Crystal record: HfZr2O3 (P-62c)

This crystal was built from ZrO (P-62m) by replacing 33.3% of the Zr by Hf in an ordered pattern.

The geometry is from r2SCAN (500 eV cutoff) under symmetry constraints. Values from PBEsol and the machine-learned potential MACE-MPA-0 follow a separate relaxation.

Computing times, on virtual CPUs of a shared AMD EPYC server
Method | k-points | One run
r2SCAN | 7×7×5 | 50 s on 1 CPU
PBEsol | 7×7×5 | 36 s on 1 CPU
HSE06 | 7×7×5 | 85 s on 6 CPUs
MACE-MPA-0 | n/a | under 1 s on 1 CPU
One run is the wall time to compute the 12-atom cell from scratch, at fixed geometry with those k-points, plus any analysis of its bands, orbitals and charges, which differs between methods.

The density of states is a broadened average over interpolated bands, and can be 20% or more from the value at the Fermi level itself.

The crystal is hexagonal (P-62c). Its primitive cell in fractional coordinates:
a, b, c = 5.255, 5.255, 6.373 Å; α, β, γ = 90°, 90°, 120°
O 0.4095 0 0
O 0.4095 0 0.5
O 0.5905 0.5905 0
O 0.5905 0.5905 0.5
O 0 0.4095 0
O 0 0.4095 0.5
Zr 0 0 0
Zr 0 0 0.5
Zr 0.3333 0.6667 0.75
Zr 0.6667 0.3333 0.25
Hf 0.3333 0.6667 0.25
Hf 0.6667 0.3333 0.75

Property | r2SCAN | PBEsol | MACE-MPA-0
Formation energy (eV/atom) | −2.863 | −2.745 | −2.484
Volume per atom (Å³) | 12.70 | 12.45 | 12.79
Bulk modulus (GPa) | n/a | 220 | n/a
Density of states within 0.4 eV of E_F (states/eV per atom) | 0.04 | 0.08 | n/a
Shear modulus (GPa) | n/a | 129 | n/a
Debye temperature from elasticity (K) | n/a | 538 | n/a

It has no band gap in r2SCAN, and the states at the Fermi level are mainly Zr d and Hf d.

At 0 K, r2SCAN finds no imaginary vibration at the zone centre, though MACE-MPA-0 finds a vibration that is very soft or unstable. Its r2SCAN energy of mixing from ZrO and HfO in the P-62m structure is +8 meV/atom.